RuCuZnSn (F-43m)

RuCuZnSn was built from RuRhZnSn (F-43m) by replacing Rh by Cu.

Structure relaxed by r2SCAN in our DFT code. Also run on that structure: RPA@r2SCAN (VASP). Relaxed separately: the hybrid HSE06 (our DFT code) and the machine-learned potential MACE-MPA-0.

Computing times, on virtual CPUs of a shared AMD EPYC server
Method | k-points | One run
r2SCAN (our DFT code) | 10×10×10 | 28 s on 1 CPU
r2SCAN (GPAW) | 10×10×10 | not given
OFR2 (VASP) | 10×10×10 | not given
r2SCAN+SOC (our DFT code) | 10×10×10 | 47 s on 1 CPU
HSEsol (our DFT code) | 8×8×8 | 62 s on 2 CPUs
HSE06 (our DFT code) | 8×8×8 | 33 s on 4 CPUs
RPA@r2SCAN (VASP) | n/a | not given
MACE-MPA-0 | n/a | under 1 s on 1 CPU
One run is the wall time to compute the 4-atom cell from scratch, at fixed geometry with those k-points, plus any analysis of its bands, orbitals and charges, which differs between methods. The RPA's time for a cell covers about twenty starts of its program, on the primitive cell and several k-meshes, which count as one run.

A machine-learned potential finds that this structure, once disturbed, distorts and gains at least 59 meV per atom. The RPA's numerical error is about 5 meV per atom in a crystal with a clear gap and 15 in one without, or at times three times that, so it doesn't resolve smaller differences. HSE06 tends to make a metal's bands too wide and its moments too large, so a GGA is often nearer to measurement. The density of states is a broadened average over interpolated bands, and can be 20% or more from the value at the Fermi level itself.

Cubic, F-43m (No. 216), with a = 6.194 Å
Zn 4c (1/4, 1/4, 1/4)
Ru 4a (0, 0, 0)
Cu 4b (0, 0, 1/2)
Sn 4d (1/4, 1/4, 3/4)

At 0 K, r2SCAN finds no imaginary vibration at the zone centre, though PBEsol in our DFT code finds almost no stiffness against one strain. In r2SCAN it is unstable against its elements.

Property | r2SCAN | HSE06 | RPA@r2SCAN | MACE-MPA-0
Formation energy (eV/atom) | 0.053 | −0.020 | −0.019 | 0.021
Volume per atom (Å³) | 14.85 | 14.96 | n/a | 15.05
Bulk modulus (GPa) | n/a | 151 | n/a | n/a
Density of states at E_F (states/eV per atom) | 0.49 | 0.42 | n/a | n/a
Shear modulus (GPa) | n/a | 23 | n/a | n/a
Highest phonon at Γ (cm⁻¹) | 194 | 189 | n/a | 178

It has no band gap in r2SCAN. It has none in HSEsol or HSE06 either.